Relaxed structures: PtCdPb

Films of PtCdPb with (100) faces were cut to different thicknesses. Each has the bulk's composition, and bare surfaces. Indices refer to the conventional cell of the ordered crystal (P4/nmm). On the cubic axes of the simpler crystal in which Cd and Pb aren't told apart, (100) is of the type {110}. The in-plane lattice was held at the bulk's, and all atoms relaxed.

The (100) surface of PtCdPb (P4/nmm), 7.1 Å film, relaxed in PBE (Quantum ESPRESSO):
9
Lattice="4.7278 0 0 0 6.5208 0 0 0 17.7277" pbc="T T F"
Pb 2.364 1.62 6.194
Pt 0 0.038 6.663
Cd 2.364 5.026 6.881
Pb 0 1.62 8.864
Pt 2.364 3.052 8.864
Cd 0 4.751 8.864
Cd 2.364 5.026 10.846
Pt 0 0.038 11.065
Pb 2.364 1.62 11.533

The (100) surface of PtCdPb (P4/nmm), 9.5 Å film, relaxed in PBE (Quantum ESPRESSO):
12
Lattice="4.7278 0 0 0 6.5208 0 0 0 20.0916" pbc="T T F"
Pb 2.364 1.819 6.155
Pt 0 0.203 6.633
Cd 2.364 5.263 6.962
Pt 2.364 3.231 8.802
Pb 0 1.694 8.86
Cd 0 4.897 8.943
Cd 2.364 4.884 11.148
Pb 2.364 1.567 11.231
Pt 0 0.029 11.289
Cd 0 4.518 13.129
Pt 2.364 3.058 13.459
Pb 0 1.441 13.937

The (100) surface of PtCdPb (P4/nmm), 11.8 Å film, relaxed in PBE (Quantum ESPRESSO):
15
Lattice="4.7278 0 0 0 6.5208 0 0 0 22.4555" pbc="T T F"
Pb 2.364 1.701 6.189
Pt 0 0.125 6.642
Cd 2.364 5.159 6.927
Pt 2.364 3.135 8.759
Pb 0 1.602 8.898
Cd 0 4.79 8.922
Pb 2.364 1.499 11.228
Cd 2.364 4.738 11.228
Pt 0 6.352 11.228
Cd 0 4.79 13.534
Pb 0 1.602 13.558
Pt 2.364 3.135 13.696
Cd 2.364 5.159 15.529
Pt 0 0.125 15.813
Pb 2.364 1.701 16.266

The (100) surface of PtCdPb (P4/nmm), 14.2 Å film, relaxed in PBE (Quantum ESPRESSO):
18
Lattice="4.7278 0 0 0 6.5208 0 0 0 24.8194" pbc="T T F"
Pb 2.364 1.751 6.189
Pt 0 0.177 6.618
Cd 2.364 5.216 6.93
Pt 2.364 3.185 8.747
Pb 0 1.647 8.878
Cd 0 4.841 8.941
Pb 2.364 1.602 11.238
Cd 2.364 4.847 11.214
Pt 0 6.453 11.215
Pb 0 1.659 13.581
Pt 2.364 3.328 13.605
Cd 0 4.934 13.605
Pb 2.364 1.614 15.941
Cd 2.364 4.94 15.879
Pt 0 0.076 16.073
Cd 0 4.565 17.889
Pt 2.364 3.083 18.201
Pb 0 1.509 18.631
